Cubic LuCu4Au from first principles

This crystal was built from LuNi4Au (F-43m) by replacing Ni by Cu.

Method
r2SCAN: meta-GGA DFT (our DFT code), gave the structure
HSE06: hybrid DFT (our DFT code), relaxed for itself
PBEsol: plane-wave DFT (our DFT code), relaxed for itself
MACE-MPA-0: machine-learned potential, relaxed for itself

Computing times, on virtual CPUs of a shared AMD EPYC server
Method | k-points | One run
r2SCAN (our DFT code) | 9×9×9 | 45 s on 1 CPU
PBEsol (our DFT code) | 9×9×9 | 33 s on 1 CPU
mBEEF (VASP) | 9×9×9 | not given
r2SCAN+rVV10 (our DFT code) | 9×9×9 | 52 s on 1 CPU
HSE06 (our DFT code) | 7×7×7 | 28 s on 6 CPUs
MACE-MPA-0 | n/a | under 1 s on 1 CPU
One run is the wall time to compute the 6-atom cell from scratch, at fixed geometry with those k-points, plus any analysis of its bands, orbitals and charges, which differs between methods.

HSE06 tends to make a metal's bands too wide and its moments too large, so a GGA is often nearer to measurement. The density of states is a broadened average over interpolated bands, and can be 20% or more from the value at the Fermi level itself.

Structure
The crystal is cubic (F-43m). Its primitive cell in POSCAR format:
LuCu4Au
1.0
0 3.4996 3.4996
3.4996 0 3.4996
3.4996 3.4996 0
Cu Lu Au
4 1 1
Direct
0.3755 0.8735 0.3755
0.3755 0.3755 0.8735
0.3755 0.3755 0.3755
0.8735 0.3755 0.3755
0 0 0
0.75 0.75 0.75

Properties
Property | r2SCAN | HSE06 | PBEsol | MACE-MPA-0
Formation energy (eV/atom) | −0.356 | −0.341 | −0.350 | −0.341
Volume per atom (Å³) | 14.29 | 14.82 | 14.03 | 14.75
Bulk modulus (GPa) | n/a | 116 | 144 | 114
Density of states at E_F (states/eV per atom) | 0.55 | 0.42 | 0.55 | n/a
Shear modulus (GPa) | n/a | n/a | 49 | 46
Debye temperature from elasticity (K) | n/a | n/a | 277 | 270
Highest phonon at Γ (cm⁻¹) | 299 | 278 | 310 | 258

It has no band gap in r2SCAN. It has none in HSE06 either.

Experiment
The measured lattice constant a is 7.037 Å at 295 K (Sarrao et al., 1999; one of 2 reports), while r2SCAN gives 6.999 Å. The measured volume per atom is 14.52 Å³ (Sarrao et al., 1999; one of 2 reports), while r2SCAN gives 14.29 Å³.

Stability
At 0 K, r2SCAN finds no imaginary vibration at the zone centre.